Tetragonal PrLuAgZn from first principles

This crystal was modelled from PrScAgZn (P4mm; itself made from PrAg by substitution) by replacing Sc by Lu.

We optimised the atoms and lattice with plane-wave PBEsol in VASP, keeping the symmetry. We then ran r2SCAN (our DFT code) on the result. For comparison we relaxed it with the machine-learned potential SevenNet-l3i5.

Computing times, on virtual CPUs of a shared Intel Xeon (Granite Rapids) server
Method | k-points | One run
PBEsol (VASP) | 11×11×5 | not given
r2SCAN (our DFT code) | 11×11×5 | 4.8 min on 1 CPU
SevenNet-l3i5 | n/a | under 1 s on 1 CPU
One run is the wall time to compute the 4-atom cell from scratch, at fixed geometry with those k-points, plus any analysis of its bands, orbitals and charges, which differs between methods.

PBEsol: The 4f electrons are frozen in the core as in Lu3+, so there are no 4f levels or moments; without U the 4f levels lie too near the Fermi level. r2SCAN: Without U the 4f levels lie too near the Fermi level. The spins were started parallel, and another order may lie lower.

Property | PBEsol | SevenNet-l3i5 | r2SCAN
Formation energy (eV/atom) | −0.257 | −0.322 | n/a
Spin moment per atom (μB) | 0.63 | n/a | 0.67
Volume per atom (Å³) | 22.18 | 24.04 | n/a
Bulk modulus (GPa) | n/a | 61 | n/a

It has no band gap in PBEsol, and the states at the Fermi level are mainly Pr f. With 14×14×6 k-points in place of 11×11×5, PBEsol converged to another spin state. PBEsol in our DFT code has no result, as its electronic state failed the program's own checks. PBE+U in our DFT code has no result, as its electronic state failed the program's own checks.

At 0 K, SevenNet-l3i5 finds no imaginary vibration in a supercell of 16 atoms.

The crystal is tetragonal (P4mm). Its primitive cell in POSCAR format:
PrLuAgZn
1.0
3.4698 0 0
0 3.4698 0
0 0 7.3687
Lu Zn Ag Pr
1 1 1 1
Direct
0.5 0.5 0.2536
0 0 0.4761
0 0 0.0289
0.5 0.5 0.7414